Relaxed structures: Li5CuCl6

In Li5CuCl6, one Li atom in 15 (site 2 of 5) was replaced by Na, Mg or Cd. All runs used one cell of 36 atoms, in which the atoms and the lattice relaxed.

Na substituting for Li (site 2 of 5) in Li5CuCl6 (P3m1), 1 in 15, relaxed in PBE (GPAW):
{"group": "P31m", "cell": {"a": 6.831, "c": 19.018}, "sites": [["Cl", "1a", 0, 0, 0.0118], ["Cl", "1a", 0, 0, 0.3336], ["Cl", "1a", 0, 0, 0.6694], ["Cl", "2b", "1/3", "2/3", 0.0029], ["Cl", "2b", "1/3", "2/3", 0.3351], ["Cl", "2b", "1/3", "2/3", 0.6616], ["Cl", "3c", 0, 0.6331, 0.8291], ["Cl", "3c", 0, 0.6652, 0.1732], ["Cl", "3c", 0, 0.6696, 0.4987], ["Cu", "1a", 0, 0, 0.2093], ["Cu", "2b", "1/3", "2/3", 0.2108], ["Li", "1a", 0, 0, 0.5416], ["Li", "2b", "1/3", "2/3", 0.5363], ["Li", "2b", "1/3", "2/3", 0.8756], ["Li", "3c", 0, 0.6591, 0.7035], ["Li", "3c", 0, 0.6634, 0.046], ["Li", "3c", 0, 0.6681, 0.3725], ["Na", "1a", 0, 0, 0.8712]]}

Mg substituting for Li (site 2 of 5) in Li5CuCl6 (P3m1), 1 in 15, relaxed in PBE (GPAW):
{"group": "P31m", "cell": {"a": 6.869, "c": 18.948}, "sites": [["Cl", "1a", 0, 0, 0.3341], ["Cl", "1a", 0, 0, 0.6647], ["Cl", "1a", 0, 0, 0.9944], ["Cl", "2b", "1/3", "2/3", 0.3375], ["Cl", "2b", "1/3", "2/3", 0.6627], ["Cl", "2b", "1/3", "2/3", 0.9967], ["Cl", "3c", 0, 0.3318, 0.5003], ["Cl", "3c", 0, 0.335, 0.8252], ["Cl", "3c", 0, 0.3452, 0.1694], ["Cu", "1a", 0, 0, 0.7925], ["Cu", "2b", "1/3", "2/3", 0.7893], ["Li", "1a", 0, 0, 0.4637], ["Li", "2b", "1/3", "2/3", 0.1216], ["Li", "2b", "1/3", "2/3", 0.4661], ["Li", "3c", 0, 0.3319, 0.6291], ["Li", "3c", 0, 0.3364, 0.3016], ["Li", "3c", 0, 0.3423, 0.9501], ["Mg", "1a", 0, 0, 0.1257]]}

Cd substituting for Li (site 2 of 5) in Li5CuCl6 (P3m1), 1 in 15, spin-polarized, relaxed in PBE (GPAW):
{"group": "P31m", "cell": {"a": 6.838, "c": 19.202}, "sites": [["Cd", "1a", 0, 0, 0.8765], ["Cl", "1a", 0, 0, 0.0258], ["Cl", "1a", 0, 0, 0.3327], ["Cl", "1a", 0, 0, 0.6664], ["Cl", "2b", "1/3", "2/3", 0.0031], ["Cl", "2b", "1/3", "2/3", 0.3362], ["Cl", "2b", "1/3", "2/3", 0.6583], ["Cl", "3c", 0, 0.3299, 0.4973], ["Cl", "3c", 0, 0.3375, 0.1755], ["Cl", "3c", 0, 0.3814, 0.8246], ["Cu", "1a", 0, 0, 0.2087], ["Cu", "2b", "1/3", "2/3", 0.2133], ["Li", "1a", 0, 0, 0.54], ["Li", "2b", "1/3", "2/3", 0.5342], ["Li", "2b", "1/3", "2/3", 0.8763], ["Li", "3c", 0, 0.3306, 0.3724], ["Li", "3c", 0, 0.3408, 0.6998], ["Li", "3c", 0, 0.3427, 0.0495]]}
